Relaxed structures: C8H4Cl2N2

Hydrostatic pressure was applied to C8H4Cl2N2. The atoms and the lattice relaxed at each pressure.

C8H4Cl2N2 (C2/c), at 2 GPa, relaxed in r2SCAN+D3(BJ):
{"group": "C2/c", "cell": {"a": 3.6, "b": 18.395, "c": 10.298, "beta": 93.57}, "sites": [["C", "8f", 0.1022, 0.1093, 0.8113], ["C", "8f", 0.1031, 0.0144, 0.3113], ["C", "8f", 0.1055, 0.1443, 0.3099], ["C", "8f", 0.2075, 0.0805, 0.371], ["Cl", "8f", 0.2291, 0.1903, 0.8868], ["H", "8f", 0.1253, 0.4212, 0.5382], ["H", "8f", 0.1921, 0.1955, 0.3535], ["N", "8f", 0.2017, 0.0494, 0.8695]]}

C8H4Cl2N2 (C2/c), at 2 GPa, relaxed in rVV10:
{"group": "C2/c", "cell": {"a": 3.603, "b": 18.454, "c": 10.322, "beta": 93.71}, "sites": [["C", "8f", 0.1024, 0.1105, 0.3116], ["C", "8f", 0.1037, 0.0137, 0.8117], ["C", "8f", 0.1061, 0.144, 0.8102], ["C", "8f", 0.2084, 0.08, 0.8717], ["Cl", "8f", 0.2305, 0.1921, 0.388], ["H", "8f", 0.1232, 0.4217, 0.037], ["H", "8f", 0.1931, 0.1954, 0.8541], ["N", "8f", 0.2026, 0.0505, 0.3703]]}

C8H4Cl2N2 (C2/c), at 4 GPa, relaxed in r2SCAN+D3(BJ):
{"group": "C2/c", "cell": {"a": 3.49, "b": 18.176, "c": 10.07, "beta": 92.74}, "sites": [["C", "8f", 0.1025, 0.1086, 0.3125], ["C", "8f", 0.1035, 0.0164, 0.8126], ["C", "8f", 0.1077, 0.1476, 0.8108], ["C", "8f", 0.2097, 0.0832, 0.8732], ["Cl", "8f", 0.2312, 0.1905, 0.3889], ["H", "8f", 0.1193, 0.4188, 0.0348], ["H", "8f", 0.1987, 0.1993, 0.8547], ["N", "8f", 0.2026, 0.0481, 0.372]]}

C8H4Cl2N2 (C2/c), at 4 GPa, relaxed in rVV10:
{"group": "C2/c", "cell": {"a": 3.499, "b": 18.25, "c": 10.111, "beta": 92.89}, "sites": [["C", "8f", 0.1025, 0.1096, 0.8127], ["C", "8f", 0.1038, 0.0158, 0.3129], ["C", "8f", 0.1081, 0.1473, 0.311], ["C", "8f", 0.2099, 0.0826, 0.3737], ["Cl", "8f", 0.2322, 0.192, 0.8898], ["H", "8f", 0.118, 0.4193, 0.5339], ["H", "8f", 0.1992, 0.1991, 0.3552], ["N", "8f", 0.2031, 0.049, 0.8727]]}

C8H4Cl2N2 (C2/c), at 8 GPa, relaxed in r2SCAN+D3(BJ):
{"group": "C2/c", "cell": {"a": 3.352, "b": 17.902, "c": 9.783, "beta": 91.71}, "sites": [["C", "8f", 0.103, 0.108, 0.314], ["C", "8f", 0.1039, 0.0186, 0.8143], ["C", "8f", 0.1113, 0.1514, 0.8118], ["C", "8f", 0.2129, 0.0861, 0.876], ["Cl", "8f", 0.235, 0.1909, 0.3911], ["H", "8f", 0.1097, 0.4162, 0.0307], ["H", "8f", 0.2095, 0.2036, 0.856], ["N", "8f", 0.2039, 0.0467, 0.3752]]}

C8H4Cl2N2 (C2/c), at 8 GPa, relaxed in rVV10:
{"group": "C2/c", "cell": {"a": 3.367, "b": 17.987, "c": 9.827, "beta": 91.8}, "sites": [["C", "8f", 0.103, 0.1087, 0.3141], ["C", "8f", 0.1042, 0.0181, 0.8145], ["C", "8f", 0.1116, 0.1511, 0.812], ["C", "8f", 0.213, 0.0858, 0.8763], ["Cl", "8f", 0.2354, 0.1921, 0.3918], ["H", "8f", 0.1088, 0.4166, 0.0302], ["H", "8f", 0.2098, 0.2034, 0.8563], ["N", "8f", 0.2044, 0.0473, 0.3758]]}
